Trigonal RhCu2Al4 from first principles

RhCu2Al4 was modelled from RhCo2Al4 (R-3m) by replacing Co by Cu.

The DFT code relaxed the cell in r2SCAN, with the DFT code's soft PAW datasets, plane waves to 500 eV, Gaussian smearing of 0.1 eV. A copy was also relaxed with PBEsol and the machine-learned potential SevenNet-l3i5.

Computing times, on virtual CPUs of a shared AMD EPYC server
Method | k-points | One run
r2SCAN | 10×10×10 | 52 s on 1 CPU
PBEsol | 10×10×10 | 40 s on 1 CPU
r2SCAN+SOC | 10×10×10 | 72 s on 2 CPUs
HSE06 | 8×8×8 | 53 s on 6 CPUs
SevenNet-l3i5 | n/a | under 1 s on 1 CPU
One run is the wall time to compute the 7-atom cell from scratch, at fixed geometry with those k-points, plus any analysis of its bands, orbitals and charges, which differs between methods.

The resistivity is only the part that phonons cause in a perfect, ordered crystal, by the Boltzmann equation with harmonic phonons and no thermal expansion. In tests, half of 74 compounds measured 1.1 to 2 times r2SCAN's value, or 1.2 to 2.1 times PBEsol's, in part from their defects. A quarter measured more, carbides often several times as much, and a few about a third less than was computed. The mean over directions is the inverse of the mean conductivity, and is near a polycrystal's value. The density of states is a broadened average over interpolated bands, and can be 20% or more from the value at the Fermi level itself.

Property | r2SCAN | PBEsol | SevenNet-l3i5
Formation energy (eV/atom) | −0.476 | −0.441 | −0.463
Volume per atom (Å³) | 14.27 | 14.19 | 14.57
Resistivity from phonons at 300 K (mean over directions), in μΩ cm | 14.7 | 14.6 | n/a
Bulk modulus (GPa) | n/a | 129 | 116
Density of states at E_F (states/eV per atom) | 0.42 | 0.44 | n/a
Shear modulus (GPa) | n/a | 46 | 26

It has no band gap in r2SCAN, and the states at the Fermi level are mainly Al p and Rh d. It has none in HSE06 either.

At 0 K, r2SCAN finds no imaginary vibration in a supercell of 448 atoms.

{"space_group": "R-3m (No. 166, hexagonal axes)", "abc_angstrom": [4.164, 4.164, 19.965], "angles": [90, 90, 120], "sites": [["Al", "6c", 0, 0, 0.1287], ["Al", "6c", 0, 0, 0.378], ["Cu", "6c", 0, 0, 0.2504], ["Rh", "3a", 0, 0, 0]]}